Relaxed structures: LaIrGe3

Films of LaIrGe3 with (100) faces were cut to different thicknesses. Each has the bulk's composition, and bare surfaces. Indices refer to the conventional cell of the ordered crystal (I4mm). The in-plane lattice was held at the bulk's, and all atoms relaxed.

The (100) surface of LaIrGe3 (I4mm), 4.5 Å film, relaxed in PBE:
10
Lattice="10.1734 0 0 0 4.4738 0 0 0 15.2369" pbc="T T F"
Ge 3.482 0 6.089
Ge 8.567 0 6.42
Ge 5.02 2.237 6.505
La 0.879 2.237 6.722
Ir 7.516 2.237 6.9
Ir 2.429 0 8.336
La 5.966 0 8.515
Ge 10.106 0 8.732
Ge 3.481 2.237 8.816
Ge 8.569 2.237 9.148

The (100) surface of LaIrGe3 (I4mm), 4.5 Å film, relaxed in r2SCAN:
10
Lattice="10.0902 0 0 0 4.4509 0 0 0 15.2369" pbc="T T F"
Ge 3.46 0 6.16
Ge 8.483 0 6.404
Ge 4.981 2.225 6.554
La 0.88 2.225 6.675
Ir 7.453 2.225 6.86
Ir 2.408 0 8.377
La 5.925 0 8.561
Ge 10.026 0 8.683
Ge 3.438 2.225 8.833
Ge 8.506 2.225 9.076

The (100) surface of LaIrGe3 (I4mm), 6.7 Å film, relaxed in PBE:
15
Lattice="10.1734 0 0 0 4.4738 0 0 0 17.4738" pbc="T T F"
Ge 3.426 0 6.39
Ge 8.49 0 6.367
Ge 5.038 2.237 6.414
La 0.858 2.237 6.702
Ir 7.474 2.237 6.664
Ge 0.048 0 8.737
Ir 2.494 0 8.737
La 5.933 0 8.737
Ge 3.596 2.237 8.737
Ge 8.666 2.237 8.737
La 0.858 2.237 10.772
Ir 7.474 2.237 10.81
Ge 3.426 0 11.083
Ge 8.49 0 11.107
Ge 5.038 2.237 11.059

The (100) surface of LaIrGe3 (I4mm), 6.7 Å film, relaxed in r2SCAN:
15
Lattice="10.0902 0 0 0 4.4509 0 0 0 17.4738" pbc="T T F"
Ge 3.411 0 6.413
Ge 8.406 0 6.382
Ge 4.996 2.225 6.442
La 0.844 2.225 6.686
Ir 7.417 2.225 6.681
Ge 0.055 0 8.737
Ir 2.479 0 8.737
La 5.887 0 8.737
Ge 3.559 2.225 8.737
Ge 8.596 2.225 8.737
La 0.844 2.225 10.788
Ir 7.417 2.225 10.793
Ge 4.996 2.225 11.032
Ge 3.411 0 11.06
Ge 8.406 0 11.092

The (100) surface of LaIrGe3 (I4mm), 8.9 Å film, relaxed in PBE:
20
Lattice="10.1734 0 0 0 4.4738 0 0 0 19.7107" pbc="T T F"
Ge 3.441 0 6.331
Ge 8.478 0 6.353
Ge 5.06 2.237 6.354
Ir 7.464 2.237 6.706
La 0.77 2.237 6.755
Ge 3.562 2.237 8.624
Ir 2.475 0 8.68
La 5.954 0 8.689
Ge 0.036 0 8.781
Ge 8.602 2.237 8.82
Ge 3.515 0 10.891
Ge 5.123 2.237 10.93
La 0.867 2.237 11.022
Ir 7.562 2.237 11.031
Ge 8.649 0 11.087
Ir 2.378 0 13.005
La 5.856 0 12.956
Ge 10.147 0 13.357
Ge 3.392 2.237 13.358
Ge 8.528 2.237 13.38

The (100) surface of LaIrGe3 (I4mm), 8.9 Å film, relaxed in r2SCAN:
20
Lattice="10.0902 0 0 0 4.4509 0 0 0 19.7107" pbc="T T F"
Ge 3.422 0 6.375
Ge 8.386 0 6.356
Ge 5.01 2.225 6.396
La 0.764 2.225 6.736
Ir 7.401 2.225 6.722
Ge 3.528 2.225 8.649
Ir 2.464 0 8.702
La 5.909 0 8.697
Ge 0.046 0 8.777
Ge 8.537 2.225 8.811
Ge 3.492 0 10.9
Ge 5.091 2.225 10.933
La 0.864 2.225 11.014
Ir 7.509 2.225 11.009
Ge 8.573 0 11.062
Ir 2.356 0 12.989
La 5.809 0 12.974
Ge 10.055 0 13.315
Ge 8.467 2.225 13.336
Ge 3.34 2.225 13.354

The (100) surface of LaIrGe3 (I4mm), 11.2 Å film, relaxed in PBE:
25
Lattice="10.1734 0 0 0 4.4738 0 0 0 21.9476" pbc="T T F"
Ge 3.419 0 6.393
Ge 8.461 0 6.367
Ge 5.022 2.237 6.398
La 0.784 2.237 6.737
Ir 7.44 2.237 6.673
Ge 0.026 0 8.717
La 5.935 0 8.727
Ge 3.533 2.237 8.666
Ir 2.469 0 8.76
Ge 8.609 2.237 8.76
Ge 3.535 0 10.974
Ge 8.616 0 10.974
La 0.882 2.237 10.974
Ge 5.152 2.237 10.974
Ir 7.568 2.237 10.974
Ge 0.026 0 13.231
Ir 2.469 0 13.188
La 5.935 0 13.22
Ge 8.609 2.237 13.187
Ge 3.533 2.237 13.282
La 0.784 2.237 15.211
Ir 7.44 2.237 15.275
Ge 5.022 2.237 15.549
Ge 3.419 0 15.555
Ge 8.461 0 15.58

The (100) surface of LaIrGe3 (I4mm), 11.2 Å film, relaxed in r2SCAN:
25
Lattice="10.0902 0 0 0 4.4509 0 0 0 21.9476" pbc="T T F"
Ge 3.401 0 6.429
Ge 8.374 0 6.387
Ge 4.976 2.225 6.442
La 0.771 2.225 6.729
Ir 7.377 2.225 6.703
Ge 0.03 0 8.727
La 5.888 0 8.738
Ge 3.499 2.225 8.684
Ir 2.455 0 8.773
Ge 8.539 2.225 8.769
Ge 3.507 0 10.974
Ge 8.55 0 10.974
La 0.876 2.225 10.974
Ge 5.117 2.225 10.974
Ir 7.517 2.225 10.974
Ge 0.03 0 13.221
Ir 2.455 0 13.174
La 5.888 0 13.209
Ge 8.539 2.225 13.179
Ge 3.499 2.225 13.264
La 0.771 2.225 15.219
Ir 7.377 2.225 15.245
Ge 3.401 0 15.519
Ge 4.976 2.225 15.506
Ge 8.374 0 15.561
